Relaxed structures: WTiTe4

The amount of Bi in WTiTe4 was varied, by putting it in place of one Te atom (next to 3 Ti) in cells of 24 and 6 atoms. In each cell the atoms and the lattice relaxed.

Bi substituting for Te (next to 3 Ti) in WTiTe4 (P-6m2), 6.25% Bi, relaxed in rev-vdW-DF2 (VASP):
{"group": "P3m1", "cell": {"a": 7.151, "c": 14.198}, "sites": [["Bi", "1a", 0, 0, 0.8526], ["Te", "1a", 0, 0, 0.1317], ["Te", "1b", "1/3", "2/3", 0.3705], ["Te", "1b", "1/3", "2/3", 0.6259], ["Te", "3d", 0, 0.5, 0.1336], ["Te", "3d", 0.002, 0.501, 0.8718], ["Te", "3d", 0.333, 0.1665, 0.3708], ["Te", "3d", 0.334, 0.167, 0.6252], ["Ti", "1b", "1/3", "2/3", 0.0019], ["Ti", "3d", 0.3371, 0.1685, 0.007], ["W", "1a", 0, 0, 0.4983], ["W", "3d", 0.0007, 0.5003, 0.4979]]}

Bi substituting for Te (next to 3 Ti) in WTiTe4 (P-6m2), 25% Bi, relaxed in rev-vdW-DF2 (VASP):
6
Lattice="3.5284 0 0 -1.7642 3.0556 0 0 0 14.6315" pbc="T T T"
Ti 0 0 0.253
Te 0 2.037 2.044
Te 0 0 5.4
W 0 2.037 7.224
Te 0 0 9.053
Bi 0 2.037 12.605
